Relaxed structures: WSSe

One point defect at a time was put into a sheet of WSSe: S vacancy; Se-on-S antisite; S-on-W antisite. The perfect cell has 36 atoms. Its lattice was held, and the atoms relaxed.

A neutral Se-on-S antisite in a sheet of WSSe, 36-atom cell, relaxed in PBE (VASP):
36
Lattice="0 11.2686 0 -9.7589 -5.6343 0 0 0 16.2583" pbc="T T F"
Se -6.508 -3.757 6.498
Se -8.134 -0.941 6.498
Se -4.882 -0.941 6.491
Se -1.626 -0.937 6.498
Se -6.506 1.878 6.488
Se -3.251 1.877 6.498
Se 0 1.878 6.547
Se -8.133 4.698 6.498
Se -4.877 4.694 6.491
Se -1.625 4.694 6.498
Se -3.253 7.512 6.488
Se 0 7.516 6.491
W -6.504 -1.877 8.213
W -8.131 0.943 8.207
W -4.883 0.939 8.207
W -1.647 0.927 8.229
W -6.504 3.753 8.207
W -3.255 3.757 8.213
W 0 3.78 8.229
W -8.112 6.562 8.229
W -4.876 6.573 8.207
W -1.628 6.577 8.207
W -3.255 9.387 8.207
W 0 9.388 8.213
S -4.878 -0.938 9.745
S -6.506 1.878 9.744
S -4.881 4.696 9.745
S -3.253 7.512 9.744
S 0 7.511 9.745
S -8.121 -0.923 9.752
S -3.273 1.88 9.752
S -8.124 4.677 9.752
S -1.638 4.711 9.752
S -6.486 7.514 9.752
S -1.635 10.311 9.752
Se 0 1.878 9.939

A neutral S-on-W antisite in a sheet of WSSe, 36-atom cell, spin-polarized, relaxed in PBE (VASP):
36
Lattice="0 11.2686 0 -9.7589 -5.6343 0 0 0 16.2583" pbc="T T F"
Se -4.877 -0.942 6.449
Se -9.756 1.878 6.449
Se -6.509 1.878 6.449
Se -3.252 1.881 6.449
Se -1.628 4.693 6.449
Se -3.254 7.515 6.449
Se -9.738 -3.768 6.511
Se -6.527 -3.768 6.511
Se -8.132 -0.958 6.475
Se -1.61 -0.929 6.475
Se -8.132 4.719 6.511
Se -4.896 4.705 6.475
W -6.483 -1.856 8.184
W -3.253 -1.878 8.173
W -8.132 0.939 8.173
W -4.879 0.939 8.177
W -1.657 0.948 8.184
W -6.498 3.725 8.184
W -3.253 3.756 8.173
W -0.023 3.779 8.184
W -4.849 6.582 8.184
W -1.626 6.573 8.177
W -0.008 9.36 8.184
S -8.132 -4.695 9.117
S -8.132 -0.93 9.709
S -4.858 -0.927 9.722
S -1.635 -0.944 9.709
S -6.506 1.854 9.722
S -3.274 1.89 9.722
S -4.871 4.691 9.709
S -1.647 4.708 9.722
S -3.232 7.524 9.722
S 0 7.488 9.722
S -6.376 -3.681 9.841
S -0.13 1.953 9.841
S -8.132 4.546 9.841
